Relaxed structures: La2NiAu2

Films of La2NiAu2 were cut with (001) or (010) faces. Each has the bulk's composition, and bare surfaces. Indices refer to the conventional cell of the ordered crystal (C2/m). The in-plane lattice was held at the bulk's, and all atoms relaxed.

The (001) surface of La2NiAu2 (C2/m), 10.5 Å film, relaxed in r2SCAN:
10
Lattice="4.0289 0 0 -2.0145 5.6399 0 0 0 21.1065" pbc="T T F"
La 2.014 4.053 6.453
Au 2.014 0.906 6.662
Ni 0 4.534 8.302
La 0 1.193 9.066
Au 2.014 3.601 9.582
Au 2.014 1.542 11.524
La 0 3.95 12.04
Ni 0 0.609 12.804
Au 2.014 4.237 14.445
La 2.014 1.09 14.653
